Crystal record: Tm3Ni6Ga2 (Im-3m)

The starting structure is Materials Project mp-1192294.

VASP relaxed the atoms and the lattice in PBE, with PBE PAW potentials (Ni_pv, Ga_d, Tm_3), a 520 eV cutoff, Gaussian smearing of 0.1 eV and 4×4×4 k-points along the computed cell's own vectors. The spins are collinear and spin–orbit coupling is left out, so no moment has an orbital part. An atom's moment is the part within a sphere round it, so the atoms' moments needn't add up to the cell's.

Computing times, on virtual CPUs of a shared server
Method | k-points | Work | Runs | Total CPU time
PBE (VASP) | 4×4×4 | 1 cell of 22 atoms, relaxed | 4 | 5.3 h
A total includes any relaxation, mostly from another method's geometry, and further runs for band edges, spin states, other properties or references, whose cells and meshes can differ.

The 4f electrons of Tm are frozen in the core, as in Tm³⁺, so no computed moment includes theirs. By Hund's rules the free ion has 7 μB, from spin and orbit together, and a crystal's field can lower that. The PBE formation energy is against the pure elements, each relaxed by the same method, and has no fitted corrections. In a test on known compounds, such values lay typically 0.05 eV per atom from measured enthalpies, and over 0.18 in one case of ten. It doesn't show whether the crystal is stable against other compounds.

The crystal is cubic (Im-3m). Its 22-atom cell in extended XYZ format, in Å:
22
Lattice="-4.4081 4.4081 4.4081 4.4081 -4.4081 4.4081 4.4081 4.4081 -4.4081" pbc="T T T"
Ni 2.975 2.975 0
Ni -1.433 4.408 1.433
Ni 4.408 -1.433 1.433
Ni -1.433 1.433 4.408
Ni 2.975 0 2.975
Ni 4.408 1.433 -1.433
Ni 1.433 -1.433 4.408
Ni 1.433 4.408 -1.433
Ni 0 2.975 2.975
Ni 1.433 1.433 4.408
Ni 1.433 4.408 1.433
Ni 4.408 1.433 1.433
Ga 2.204 2.204 -2.204
Ga 2.204 -2.204 2.204
Ga -2.204 2.204 2.204
Ga 2.204 2.204 2.204
Tm 0 0 6.25
Tm 0 2.566 0
Tm 2.566 0 0
Tm 0 0 2.566
Tm 0 6.25 0
Tm 6.25 0 0

Spin moments in μB, without the 4f electrons of Tm, in the same order of atoms:
PBE: 0.00 0.00 0.00 0.00 0.00 0.00 0.00 0.00 0.00 0.00 0.00 0.00 0.00 0.00 0.00 0.00 0.00 0.00 0.00 0.00 0.00 0.00

Net spin moment of the 22-atom cell, without the 4f electrons of Tm: PBE gives 0.00 μB
Formation energy: PBE gives −0.579 eV/atom
Volume: PBE gives 15.57 Å³ per atom

In PBE the state given has no atom with a moment of 0.1 μB or more, and no gap or one of under 0.1 eV. Its spins started with sizes of 1.5 μB on Ni. The crystal was first relaxed from a start with parallel spins, and two other patterns of signs were then tried at that geometry. Both ended with much the same moments as the first. An order that wasn't tried may lie lower. The relaxation kept the symmetry of the atoms and their starting spins. Any distortions of under 0.02 Å were then averaged out.